Relaxed structures: Cu2CdGeSe2Te2

In Cu2CdGeSe2Te2, a fraction x of the Se atoms was replaced by S. Every composition used one cell of 8 atoms with 2 of these sites, and the atoms and the lattice relaxed.

Cu2CdGeSe2Te2 (Fmm2), relaxed in optPBE-vdW (VASP):
{"group": "Fmm2", "cell": {"a": 8.591, "b": 8.638, "c": 11.718}, "sites": [["Cd", "4a", 0, 0, 0.2279], ["Cu", "8b", 0.25, 0.25, 0.5], ["Ge", "4a", 0, 0, 0.7325], ["Se", "8d", 0.2299, 0, 0.6022], ["Te", "8c", 0, 0.2382, 0.8761]]}

Cu2CdGeSeSTe2 (Cm), relaxed in r2SCAN (our DFT code):
{"group": "Cm", "cell": {"a": 8.34, "b": 8.396, "c": 7.023, "beta": 125.99}, "sites": [["Cd", "2a", 0.2179, 0, 0.4437], ["Cu", "4b", 0.253, 0.2643, 0.0109], ["Ge", "2a", 0.2365, 0.5, 0.4594], ["S", "2a", 0.3326, 0.5, 0.2114], ["Se", "2a", 0.3752, 0, 0.1984], ["Te", "4b", 0.3744, 0.2616, 0.7496]]}

Cu2CdGeSeSTe2 (Cm), relaxed in PBEsol (our DFT code):
{"group": "Cm", "cell": {"a": 8.27, "b": 8.308, "c": 6.978, "beta": 125.9}, "sites": [["Cd", "2a", 0.2179, 0, 0.4428], ["Cu", "4b", 0.2527, 0.2641, 0.0116], ["Ge", "2a", 0.2372, 0.5, 0.4597], ["S", "2a", 0.3342, 0.5, 0.2084], ["Se", "2a", 0.3714, 0, 0.1945], ["Te", "4b", 0.3754, 0.2596, 0.7526]]}

Cu2CdGeSeSTe2 (Cm), relaxed in optPBE-vdW (VASP):
{"group": "Cm", "cell": {"a": 8.473, "b": 8.54, "c": 7.141, "beta": 125.94}, "sites": [["Cd", "2a", 0.2217, 0, 0.4467], ["Cu", "4b", 0.2514, 0.2654, 0.0102], ["Ge", "2a", 0.2366, 0.5, 0.4589], ["S", "2a", 0.3351, 0.5, 0.2119], ["Se", "2a", 0.373, 0, 0.1952], ["Te", "4b", 0.3739, 0.2613, 0.7504]]}

Cu2CdGeSeSTe2 (Cm), relaxed in HSE06 (our DFT code):
{"group": "Cm", "cell": {"a": 8.334, "b": 8.46, "c": 7.042, "beta": 125.85}, "sites": [["Cd", "2a", 0.2209, 0, 0.4476], ["Cu", "4b", 0.2526, 0.2642, 0.0108], ["Ge", "2a", 0.2359, 0.5, 0.459], ["S", "2a", 0.334, 0.5, 0.2167], ["Se", "2a", 0.3783, 0, 0.2011], ["Te", "4b", 0.3713, 0.2636, 0.7439]]}
